Relaxed structures: RhSn2

Biaxial strain was applied to RhSn2 in the (001) plane. Positive strain is tensile. The atoms and the rest of the lattice relaxed, so that the only stress is the imposed one.

RhSn2 (I4/mcm), relaxed in vdW-DF-cx (SIESTA):
{"group": "I4/mcm", "cell": {"a": 6.47, "c": 5.713}, "sites": [["Rh", "4a", 0, 0, 0.25], ["Sn", "8h", 0.1623, 0.3377, 0.5]]}

RhSn2 (I4/mcm), -1% biaxial strain in the (001) plane, relaxed in AM05 (VASP):
{"group": "I4/mcm", "cell": {"a": 6.336, "c": 5.694}, "sites": [["Rh", "4a", 0, 0, 0.25], ["Sn", "8h", 0.1622, 0.3378, 0.5]]}

RhSn2 (I4/mcm), -1% biaxial strain in the (001) plane, relaxed in r2SCAN+D3(BJ) (our DFT code):
{"group": "I4/mcm", "cell": {"a": 6.338, "c": 5.724}, "sites": [["Rh", "4a", 0, 0, 0.25], ["Sn", "8h", 0.162, 0.338, 0.5]]}

RhSn2 (I4/mcm), -1% biaxial strain in the (001) plane, relaxed in TM (VASP):
{"group": "I4/mcm", "cell": {"a": 6.346, "c": 5.686}, "sites": [["Rh", "4a", 0, 0, 0.25], ["Sn", "8h", 0.1615, 0.3385, 0.5]]}

RhSn2 (I4/mcm), -1% biaxial strain in the (001) plane, relaxed in HSE06 (our DFT code):
{"group": "I4/mcm", "cell": {"a": 6.341, "c": 5.721}, "sites": [["Rh", "4a", 0, 0, 0.25], ["Sn", "8h", 0.1623, 0.3377, 0.5]]}

RhSn2 (I4/mcm), -1% biaxial strain in the (001) plane, relaxed in HISS (our DFT code):
{"group": "I4/mcm", "cell": {"a": 6.306, "c": 5.699}, "sites": [["Rh", "4a", 0, 0, 0.25], ["Sn", "8h", 0.1622, 0.3378, 0.5]]}

RhSn2 (I4/mcm), +1% biaxial strain in the (001) plane, relaxed in AM05 (VASP):
{"group": "I4/mcm", "cell": {"a": 6.464, "c": 5.609}, "sites": [["Rh", "4a", 0, 0, 0.25], ["Sn", "8h", 0.1623, 0.3377, 0.5]]}

RhSn2 (I4/mcm), +1% biaxial strain in the (001) plane, relaxed in r2SCAN+D3(BJ) (our DFT code):
{"group": "I4/mcm", "cell": {"a": 6.466, "c": 5.635}, "sites": [["Rh", "4a", 0, 0, 0.25], ["Sn", "8h", 0.162, 0.338, 0.5]]}

RhSn2 (I4/mcm), +1% biaxial strain in the (001) plane, relaxed in TM (VASP):
{"group": "I4/mcm", "cell": {"a": 6.474, "c": 5.605}, "sites": [["Rh", "4a", 0, 0, 0.25], ["Sn", "8h", 0.1619, 0.3381, 0.5]]}

RhSn2 (I4/mcm), +1% biaxial strain in the (001) plane, relaxed in HSE06 (our DFT code):
{"group": "I4/mcm", "cell": {"a": 6.469, "c": 5.639}, "sites": [["Rh", "4a", 0, 0, 0.25], ["Sn", "8h", 0.1624, 0.3376, 0.5]]}

RhSn2 (I4/mcm), +1% biaxial strain in the (001) plane, relaxed in HISS (our DFT code):
{"group": "I4/mcm", "cell": {"a": 6.434, "c": 5.615}, "sites": [["Rh", "4a", 0, 0, 0.25], ["Sn", "8h", 0.1624, 0.3376, 0.5]]}

RhSn2 (I4/mcm), +2% biaxial strain in the (001) plane, relaxed in AM05 (VASP):
{"group": "I4/mcm", "cell": {"a": 6.528, "c": 5.575}, "sites": [["Rh", "4a", 0, 0, 0.25], ["Sn", "8h", 0.1625, 0.3375, 0.5]]}

RhSn2 (I4/mcm), +2% biaxial strain in the (001) plane, relaxed in r2SCAN+D3(BJ) (our DFT code):
{"group": "I4/mcm", "cell": {"a": 6.53, "c": 5.601}, "sites": [["Rh", "4a", 0, 0, 0.25], ["Sn", "8h", 0.1622, 0.3378, 0.5]]}

RhSn2 (I4/mcm), +2% biaxial strain in the (001) plane, relaxed in TM (VASP):
{"group": "I4/mcm", "cell": {"a": 6.539, "c": 5.571}, "sites": [["Rh", "4a", 0, 0, 0.25], ["Sn", "8h", 0.1621, 0.3379, 0.5]]}

RhSn2 (I4/mcm), +2% biaxial strain in the (001) plane, relaxed in HSE06 (our DFT code):
{"group": "I4/mcm", "cell": {"a": 6.533, "c": 5.606}, "sites": [["Rh", "4a", 0, 0, 0.25], ["Sn", "8h", 0.1626, 0.3374, 0.5]]}

RhSn2 (I4/mcm), +2% biaxial strain in the (001) plane, relaxed in HISS (our DFT code):
{"group": "I4/mcm", "cell": {"a": 6.497, "c": 5.582}, "sites": [["Rh", "4a", 0, 0, 0.25], ["Sn", "8h", 0.1626, 0.3374, 0.5]]}

RhSn2 (I4/mcm), +2% biaxial strain in the (001) plane, relaxed in vdW-DF-cx (SIESTA):
{"group": "I4/mcm", "cell": {"a": 6.599, "c": 5.637}, "sites": [["Rh", "4a", 0, 0, 0.25], ["Sn", "8h", 0.1627, 0.3373, 0.5]]}

RhSn2 (I4/mcm), +2% biaxial strain in the (001) plane, other dimensions held, relaxed in AM05 (VASP):
{"group": "I4/mcm", "cell": {"a": 6.528, "c": 5.648}, "sites": [["Rh", "4a", 0, 0, 0.25], ["Sn", "8h", 0.1629, 0.3371, 0.5]]}

RhSn2 (I4/mcm), +2% biaxial strain in the (001) plane, other dimensions held, relaxed in r2SCAN+D3(BJ) (our DFT code):
{"group": "I4/mcm", "cell": {"a": 6.53, "c": 5.676}, "sites": [["Rh", "4a", 0, 0, 0.25], ["Sn", "8h", 0.1626, 0.3374, 0.5]]}

RhSn2 (I4/mcm), +2% biaxial strain in the (001) plane, other dimensions held, relaxed in TM (VASP):
{"group": "I4/mcm", "cell": {"a": 6.539, "c": 5.64}, "sites": [["Rh", "4a", 0, 0, 0.25], ["Sn", "8h", 0.1625, 0.3375, 0.5]]}

RhSn2 (I4/mcm), +2% biaxial strain in the (001) plane, other dimensions held, relaxed in HSE06 (our DFT code):
{"group": "I4/mcm", "cell": {"a": 6.533, "c": 5.677}, "sites": [["Rh", "4a", 0, 0, 0.25], ["Sn", "8h", 0.1632, 0.3368, 0.5]]}

RhSn2 (I4/mcm), +2% biaxial strain in the (001) plane, other dimensions held, relaxed in HISS (our DFT code):
{"group": "I4/mcm", "cell": {"a": 6.497, "c": 5.653}, "sites": [["Rh", "4a", 0, 0, 0.25], ["Sn", "8h", 0.163, 0.337, 0.5]]}
